Relaxed structures: Hf2TiCr3C2

In Hf2TiCr3C2, every Cr atom was replaced by Al, Nb, Mo or W. Each began in the structure of Hf2TiCr3C2, and the atoms and the lattice relaxed within its symmetry.

Hf2TiW3C2 (P3m1), unstable to distortion according to a learned potential, relaxed in mBEEF (VASP):
{"group": "P3m1", "cell": {"a": 3.022, "c": 14.692}, "sites": [["C", "1b", "1/3", "2/3", 0.0011], ["C", "1b", "1/3", "2/3", 0.4988], ["Hf", "1a", 0, 0, 0.2483], ["Hf", "1c", "2/3", "1/3", 0.7529], ["Ti", "1a", 0, 0, 0.5797], ["W", "1a", 0, 0, 0.9211], ["W", "1c", "2/3", "1/3", 0.0813], ["W", "1c", "2/3", "1/3", 0.4167]]}

Hf2TiW3C2 (P3m1), unstable to distortion according to a learned potential, relaxed in OFR2 (VASP):
{"group": "P3m1", "cell": {"a": 3.037, "c": 14.745}, "sites": [["C", "1b", "1/3", "2/3", 0.0011], ["C", "1b", "1/3", "2/3", 0.4991], ["Hf", "1a", 0, 0, 0.2488], ["Hf", "1c", "2/3", "1/3", 0.7521], ["Ti", "1a", 0, 0, 0.5801], ["W", "1a", 0, 0, 0.9198], ["W", "1c", "2/3", "1/3", 0.0827], ["W", "1c", "2/3", "1/3", 0.4163]]}

Hf2TiMo3C2 (P3m1), held on the lattice of Hf2TiCr3C2, relaxed in PBEsol (VASP):
{"group": "P3m1", "cell": {"a": 2.921, "c": 14.02}, "sites": [["C", "1b", "1/3", "2/3", 0.5015], ["C", "1b", "1/3", "2/3", 0.9996], ["Hf", "1a", 0, 0, 0.2492], ["Hf", "1c", "2/3", "1/3", 0.7487], ["Mo", "1a", 0, 0, 0.9158], ["Mo", "1c", "2/3", "1/3", 0.0837], ["Mo", "1c", "2/3", "1/3", 0.4166], ["Ti", "1a", 0, 0, 0.5849]]}
